Relaxed structures: YSc4N5

Films of YSc4N5 with (110) faces were cut to different thicknesses. Each has the bulk's composition, and bare surfaces. Indices refer to the conventional cell of the ordered crystal (I4/mmm). On the cubic axes of the simpler crystal in which Sc and Y aren't told apart, (110) is of the type {100}. The in-plane lattice was held at the bulk's, and all atoms relaxed.

The (110) surface of YSc4N5 (I4/mmm), 4.6 Å film, relaxed in PBEsol (Quantum ESPRESSO):
20
Lattice="4.566 0 0 -2.283 11.3547 0 0 0 15.2854" pbc="T T F"
Y 0 0 6.417
N 2.283 0 6.554
Sc 2.283 2.343 6.615
N 0 2.371 6.594
Sc 0 4.571 6.589
N 2.283 4.561 6.59
N 0 6.794 6.59
Sc 2.283 6.784 6.589
Sc 0 9.012 6.615
N 2.283 8.984 6.594
N 0 0 8.732
Sc 0 2.343 8.671
N 2.283 2.371 8.691
N 0 4.561 8.695
Sc 2.283 4.571 8.696
Sc 0 6.784 8.696
N 2.283 6.794 8.695
N 0 8.984 8.691
Sc 2.283 9.012 8.671
Y 2.283 0 8.868

The (110) surface of YSc4N5 (I4/mmm), 6.9 Å film, relaxed in PBEsol (Quantum ESPRESSO):
30
Lattice="4.566 0 0 -2.283 11.3547 0 0 0 17.5708" pbc="T T F"
Y 0 0 6.371
N 2.283 0 6.46
N 0 2.38 6.599
Sc 2.283 2.377 6.621
Sc 0 4.562 6.633
N 2.283 4.554 6.609
N 0 6.801 6.609
Sc 2.283 6.793 6.633
Sc 0 8.978 6.621
N 2.283 8.975 6.599
N 0 0 8.785
Y 2.283 0 8.785
Sc 0 2.299 8.785
N 2.283 2.357 8.785
N 0 4.562 8.785
Sc 2.283 4.57 8.785
Sc 0 6.784 8.785
N 2.283 6.792 8.785
N 0 8.998 8.785
Sc 2.283 9.056 8.785
Sc 2.283 2.377 10.95
Sc 0 4.562 10.937
Sc 2.283 6.793 10.937
Sc 0 8.978 10.95
N 0 2.38 10.972
N 2.283 4.554 10.962
N 0 6.801 10.962
N 2.283 8.975 10.972
N 2.283 0 11.111
Y 0 0 11.199

The (110) surface of YSc4N5 (I4/mmm), 9.1 Å film, relaxed in PBEsol (Quantum ESPRESSO):
40
Lattice="4.566 0 0 -2.283 11.3547 0 0 0 19.8562" pbc="T T F"
Y 0 0 6.34
N 2.283 0 6.441
N 0 2.388 6.612
Sc 2.283 2.391 6.628
N 2.283 4.563 6.637
N 0 6.792 6.637
Sc 0 8.963 6.628
N 2.283 8.967 6.612
Sc 0 4.575 6.656
Sc 2.283 6.78 6.656
N 0 0 8.719
Y 2.283 0 8.75
Sc 0 2.318 8.774
N 2.283 2.358 8.776
N 0 4.557 8.805
Sc 2.283 4.559 8.825
Sc 0 6.795 8.825
N 2.283 6.798 8.805
N 0 8.997 8.776
Sc 2.283 9.037 8.774
Sc 0 4.559 11.031
Sc 2.283 6.795 11.031
Y 0 0 11.106
N 2.283 0 11.137
Sc 2.283 2.318 11.082
N 0 2.358 11.08
N 2.283 4.557 11.051
N 0 6.798 11.051
Sc 0 9.037 11.082
N 2.283 8.997 11.08
Sc 0 2.391 13.228
N 2.283 2.388 13.245
N 0 4.563 13.219
Sc 2.283 4.575 13.2
Sc 0 6.78 13.2
N 2.283 6.792 13.219
N 0 8.967 13.245
Sc 2.283 8.963 13.228
N 0 0 13.416
Y 2.283 0 13.516
